Relaxed structures: In2SeS2

The amount of Cl in In2SeS2 was varied, by putting it in place of one Se atom in cells of 40 and 20 atoms. In each cell the atoms and the lattice relaxed.

In2SeS2 (Cc), relaxed in PBEsol:
{"group": "Cc", "cell": {"a": 12.148, "b": 6.974, "c": 7.41, "beta": 122.82}, "sites": [["In", "4a", 0.3214, 0.4219, 0.9633], ["In", "4a", 0.4609, 0.0814, 0.3932], ["S", "4a", 0.3131, 0.0598, 0.9902], ["S", "4a", 0.484, 0.432, 0.3982], ["Se", "4a", 0.1596, 0.3668, 0.5061]]}

Cl substituting for Se in In2SeS2 (Cc), 12.5% Cl, relaxed in PBEsol:
40
Lattice="-4.0235 7.0218 6.1818 -4.0544 -7.0441 6.1866 12.1985 0.0269 -0.1669" pbc="T T T"
S 10.481 -0.531 2.259
In 3.774 0.597 2.364
In 8.248 0.628 2.553
Cl 5.873 -0.704 2.796
S 7.942 3.18 2.792
In 2.036 -2.985 2.851
S 1.726 -0.483 3.096
Se -0.084 2.571 3.063
S 8.353 0.462 5.259
In 8.12 2.936 5.292
In 8.102 -4.016 5.371
S 2.259 3.995 5.531
S 2.258 -3.101 5.552
In 2.012 -0.648 5.653
In 6.208 6.42 5.774
Se 4.001 -6.15 5.885
In 0.006 -4.101 5.902
S 5.934 -2.947 5.937
S 5.93 3.892 5.914
Se 4.044 0.919 6.016
In 0.048 2.922 5.964
S -0.273 -6.631 6.055
In 6.234 -0.46 6.083
Se -2.089 -2.569 6.164
S -0.154 0.42 6.198
Se -2.111 4.398 6.167
In 6.119 4.057 8.423
In 6.1 -2.908 8.482
S 0.215 -4.06 8.633
S 6.416 -0.444 8.646
S 0.269 3.086 8.638
In 0.011 0.615 8.765
In 4.143 0.603 8.94
In -2.007 -2.969 9.015
S 3.911 3.124 9.033
Se 2.063 -0.958 9.086
S -2.227 -0.455 9.141
Se -4.107 2.524 9.25
In -2.106 -0.609 11.647
S 4.341 0.552 11.603

Cl substituting for Se in In2SeS2 (Cc), 25% Cl, spin-polarized, relaxed in PBEsol:
20
Lattice="-0.0466 -6.9811 -0.0174 -6.1042 3.4501 0.0955 1.974 -3.5119 -12.5818" pbc="T T T"
In -0.273 -6.379 -10.162
S 0.307 -4.025 -10.141
In -2.065 -2.99 -9.72
S -2.386 -7.332 -9.458
Cl -4.583 -4.394 -9.259
In -2.089 -0.589 -6.963
S -1.933 -3.057 -6.927
Se -0.144 -6.113 -6.215
S -4.233 0.453 -6.231
In -4.042 -4.029 -6.14
In -4.111 0.472 -3.68
S -3.888 -4.04 -3.561
In -0.065 -6.471 -3.366
S -0.234 -3.939 -3.259
Se -2.115 -1.017 -3.077
In -0.062 -4.069 -0.744
S -5.93 -3.065 -0.582
In -2.005 -0.582 -0.212
S -2.247 -3.124 -0.076
Se -4.171 0.881 -0.067
